Monoclinic ZrTi2Pt2NiGe3 from first principles

ZrTi2Pt2NiGe3 was modelled from Ti3Pt2NiGe3 (Imm2; itself made from TiPtGe by substitution) by replacing 33.3% of the Ti by Zr in an ordered pattern.

HSE06: hybrid DFT (our DFT code), gave the structure
r2SCAN: meta-GGA DFT (our DFT code), relaxed for itself
MACE-MPA-0: machine-learned potential, relaxed for itself

Computing times, on virtual CPUs of a shared AMD EPYC server
Method | k-points | One run
HSE06 (our DFT code) | 7×7×7 | 1.7 min on 8 CPUs
r2SCAN (our DFT code) | 7×7×7 | 2.5 min on 1 CPU
r2SCAN+rVV10 (our DFT code) | 7×7×7 | 2.2 min on 1 CPU
TM (VASP) | 7×7×7 | not given
TPSSh (VASP) | 4×4×4 | not given
MACE-MPA-0 | n/a | under 1 s on 1 CPU
One run is the wall time to compute the 9-atom cell from scratch, at fixed geometry with those k-points, plus any analysis of its bands, orbitals and charges, which differs between methods.

The properties listed below are for a state with no moment on Ni. Spin-orbit coupling is left out of the properties listed below, though the crystal holds Pt.

The crystal is monoclinic, Cm (No. 8), with a = 13.790 Å, b = 4.178 Å, c = 5.942 Å, β = 115.3°. Its sites are Zr 2a (0.8375, 0, 0.831); Ti 2a (1/2, 0, 0.515), 2a (0.1619, 0, 0.155); Ni 2a (0.0041, 0, 0.749); Ge 2a (0.8385, 0, 0.347), 2a (0.5018, 0, 0.985), 2a (0.1608, 0, 0.665); Pt 2a (0.3341, 0, 0.098), 2a (0.6613, 0, 0.406).

Property | Method and value
Band gap (eV) | HSE06 gives 1.02, r2SCAN gives 0.80
Formation energy (eV/atom) | HSE06 gives −0.970, r2SCAN gives −0.916, MACE-MPA-0 gives −0.804
Volume per atom (Å³) | HSE06 gives 17.20, r2SCAN gives 17.35, MACE-MPA-0 gives 17.80
Bulk modulus (GPa) | MACE-MPA-0 gives 153
Harmonic-mean electron mass (m_e) | r2SCAN gives 1.199
Harmonic-mean hole mass (m_e) | r2SCAN gives 0.60

In HSE06 the gap is indirect.

At 0 K, PBEsol in our DFT code finds no imaginary vibration at the zone centre. Its HSE06 energy of mixing from Ti3Pt2NiGe3 and Zr3Pt2NiGe3 in the Imm2 structure is +16 meV/atom.